Tetragonal Hf2PdAg3 from first principles

Hf2PdAg3 was derived from Hf2PdAu3 (P4mm) by replacing Au by Ag.

Method
Structure relaxed by r2SCAN in our DFT code. Relaxed separately: PBEsol (our DFT code).

Computing times, on virtual CPUs of a shared Intel Xeon server
Method | k-points | One run
r2SCAN (our DFT code) | 10×10×4 | 94 s on 1 CPU
PBEsol (our DFT code) | 10×10×4 | 82 s on 1 CPU
MS-B86bl (VASP) | 10×10×4 | not given
r2SCAN+D3(BJ)+SOC (our DFT code) | 10×10×4 | 2.4 min on 2 CPUs
HSE06 (our DFT code) | 8×8×3 | 84 s on 4 CPUs
One run is the wall time to compute the 6-atom cell from scratch, at fixed geometry with those k-points, plus any analysis of its bands, orbitals and charges, which differs between methods.

The plasma energy is the unscreened one, from the bands' slopes on the Fermi surface, which was sampled on a fine grid of its own, and not on the k-mesh. It is not the plasmon's energy, which is shifted by transitions between bands. Among metals that have been measured, Drude fits to optical data mostly come within 10% of such values for simple and noble metals. They are up to about 40% lower for transition metals and their compounds, and lower still for strongly correlated ones. The mean over directions is a root mean square, and can be far from the value in any one direction: here the values in the basal plane and along c differ by a factor of up to 1.9. Spin-orbit coupling can matter with Hf: in tests on metals with 5d elements, it lowered the plasma energy by 5% typically and 17% at most. The resistivity is only the part that phonons cause in a perfect, ordered crystal, by the Boltzmann equation with harmonic phonons and no thermal expansion. In tests, half of 74 compounds measured 1.1 to 2 times r2SCAN's value, or 1.2 to 2.1 times PBEsol's, in part from their defects. A quarter measured more, carbides often several times as much, and a few about a third less than was computed. Spin-orbit coupling is left out, and can matter with Hf: in tests with Ta, W, Re, Ir and Pt, leaving it out put the resistivity 4 to 36% low. The mean over directions is the inverse of the mean conductivity, and is near a polycrystal's value.

Properties
Property | Method and value
Formation energy (eV/atom) | r2SCAN gives −0.240, PBEsol gives −0.289
Volume per atom (Å³) | r2SCAN gives 17.96, PBEsol gives 17.56
Resistivity from phonons at 300 K (mean over directions), in μΩ cm | r2SCAN gives 40.1, PBEsol gives 36.2
Drude plasma energy (mean over directions), in eV | r2SCAN gives 3.21, PBEsol gives 3.21

It has no band gap in r2SCAN. It has none in HSE06 either.

Stability
At 0 K, r2SCAN finds no imaginary vibration in a supercell of 192 atoms.

Structure
The crystal is tetragonal (P4mm). Its primitive cell in POSCAR format:
Hf2PdAg3
1.0
3.4968 0 0
0 3.4968 0
0 0 8.8136
Pd Hf Ag
1 2 3
Direct
0 0 0.3342
0 0 0.0006
0.5 0.5 0.4845
0 0 0.6643
0.5 0.5 0.1654
0.5 0.5 0.8251